Relaxed structures: Ge3Si3N8

In Ge3Si3N8, every Ge atom was replaced by Zr, Hf or Pb. Each began in the structure of Ge3Si3N8, and the atoms and the lattice relaxed within its symmetry.

Hf3Si3N8 (R3), held on the lattice of Ge3Si3N8, relaxed in PBEsol (VASP):
{"group": "R3", "cell": {"a": 9.374, "c": 5.758}, "sites": [["Hf", "9b", 0.1802, 0.7286, 0.5935], ["N", "3a", 0, 0, 0.0725], ["N", "3a", 0, 0, 0.5008], ["N", "9b", 0.0072, 0.501, 0.963], ["N", "9b", 0.0219, 0.486, 0.5198], ["Si", "9b", 0.1621, 0.4584, 0.066]]}
